Relaxed structures: KMnF3

In KMnF3, a fraction x of the K atoms was replaced by Rb. Every composition used one cell of 10 atoms with 2 of these sites, and the atoms and the lattice relaxed.

RbMnF3 (Pm-3m), spin-polarized, not the ground state, relaxed in PBEsol (VASP):
{"group": "Pm-3m", "cell": {"a": 4.223}, "sites": [["F", "3d", 0, 0, 0.5], ["Mn", "1a", 0, 0, 0], ["Rb", "1b", 0.5, 0.5, 0.5]]}
